Magnetic moments of Lu5Fe19C6 (P6/mmm)

The starting structure is that of Lu5Ni19B6 (P6/mmm), with Ni replaced by Fe, and B replaced by C.

VASP relaxed the atoms and the lattice in PBE, with PBE PAW potentials (C, Fe_pv, Lu_3), a 520 eV cutoff, Gaussian smearing of 0.1 eV and 6×6×2 k-points along the computed cell's own vectors. The spins are collinear and spin–orbit coupling is left out, so no moment has an orbital part. An atom's moment is the part within a sphere round it, so the atoms' moments needn't add up to the cell's. In a test, such moments on V to Ni lay typically 0.2 to 0.4 μB from measured ordered moments.

Computing times, on virtual CPUs of a shared Intel Xeon server
Method | k-points | Work | Runs | Total CPU time
PBE (VASP) | 6×6×2 | 1 cell of 30 atoms, relaxed | 2 | 4.4 h
A total includes any relaxation, mostly from another method's geometry, and further runs for band edges, spin states, other properties or references, whose cells and meshes can differ.

The PBE formation energy is against the pure elements, each relaxed by the same method, and has no fitted corrections. In a test on known compounds, such values lay typically 0.05 eV per atom from measured enthalpies, and over 0.18 in one case of ten. It doesn't show whether the crystal is stable against other compounds.

The crystal is hexagonal, P6/mmm (No. 191), with a = 5.031 Å, c = 16.209 Å. These and the sites are of the conventional cell, and the computed one has 30 atoms.

Element | Site | Position | Spin moment in PBE (μB)
C | 4h | 1/3, 2/3, 0.0854 | −0.04
C | 2d | 1/3, 2/3, 1/2 | −0.07
Fe | 3f | 0, 1/2, 0 | 0.04
Fe | 4h | 1/3, 2/3, 0.2928 | 2.51
Fe | 6i | 0, 1/2, 0.1684 | 1.65
Fe | 6i | 0, 1/2, 0.4166 | 1.54
Lu | 2e | 0, 0, 0.2945 | −0.28
Lu | 2e | 0, 0, 0.0893 | −0.14
Lu | 1b | 0, 0, 1/2 | −0.31

Net spin moment of the 30-atom cell: PBE gives 27.39 μB
Formation energy: PBE gives −0.146 eV/atom
Volume: PBE gives 11.84 Å³ per atom

In PBE the state given has parallel spins, and no gap or one of under 0.1 eV. Its spins started with sizes of 3 μB on Fe. The crystal was relaxed from a start with parallel spins. No other order was tried, so the true one is left open. The relaxation kept the symmetry of the atoms and their starting spins. Any distortions of under 0.02 Å were then averaged out.